Relaxed structures: LaRhSi3

One point defect at a time was put into LaRhSi3: Rh-on-Si antisite (5-fold site); Si interstitial. The perfect cell has 25 atoms. Its lattice was held, and the atoms relaxed.

LaRhSi3 (I4mm), relaxed in r2SCAN (VASP):
{"group": "I4mm", "cell": {"a": 4.272, "c": 9.863}, "sites": [["La", "2a", 0, 0, 0.0001], ["Rh", "2a", 0, 0, 0.3456], ["Si", "2a", 0, 0, 0.5885], ["Si", "4b", 0, 0.5, 0.2379]]}

A neutral Si interstitial in LaRhSi3 (I4mm), 25-atom cell, relaxed in r2SCAN (VASP):
26
Lattice="2.1361 -6.4082 -4.9317 -2.1361 6.4082 -4.9317 6.4082 2.1361 4.9317" pbc="T T T"
Si 2.105 0.015 -7.271
Si 0.047 1.937 -7.298
Si 0.023 -0.032 -5.779
Si 4.04 -0.02 -5.598
Si 0.232 4.292 -5.598
La 2.187 -2.22 -5.06
La 2.136 2.136 -4.91
Rh 4.272 -4.272 -3.422
Rh 4.277 4.347 -3.378
Rh 4.278 0.017 -3.339
Rh -0.006 4.255 -3.339
Si 1.087 -2.154 -2.47
Si 2.146 0.129 -2.363
Si -0.054 2.077 -2.361
Si 4.326 2.195 -2.361
Si 2.126 4.143 -2.363
Si 4.303 -2.151 -2.339
Si 6.408 0 -2.311
Si 2.136 2.136 -0.87
Si 6.386 -2.104 -0.847
La 4.221 0.084 -0.128
La 4.285 4.35 -0.064
La 4.259 8.466 -0.064
Rh 6.403 2.061 1.554
Si 5.321 0.018 2.462
Si 4.225 2.335 2.566

A neutral Si interstitial in LaRhSi3 (I4mm), 25-atom cell, relaxed in PBEsol (VASP):
26
Lattice="2.1198 -6.3594 -4.8974 -2.1198 6.3594 -4.8974 6.3594 2.1198 4.8974" pbc="T T T"
Si 2.12 0.015 -7.229
Si 0.049 1.924 -7.239
Si 0.022 -0.035 -5.726
Si 4.012 -0.008 -5.552
Si 0.227 4.247 -5.552
La 2.173 -2.197 -5.033
La 2.12 2.12 -4.877
Rh 4.24 -4.24 -3.402
Rh 4.247 4.321 -3.357
Rh 4.246 0.018 -3.314
Rh -0.007 4.222 -3.314
Si 1.091 -2.129 -2.47
Si 4.239 -2.135 -2.332
Si 6.359 0 -2.291
Si 2.128 0.151 -2.348
Si -0.047 2.06 -2.342
Si 4.286 2.18 -2.342
Si 2.112 4.088 -2.348
Si 2.12 2.12 -0.851
Si 6.338 -2.084 -0.829
La 4.186 0.077 -0.135
La 4.249 4.319 -0.061
La 4.231 8.4 -0.061
Rh 6.352 2.038 1.54
Si 5.268 0.009 2.427
Si 4.191 2.315 2.556
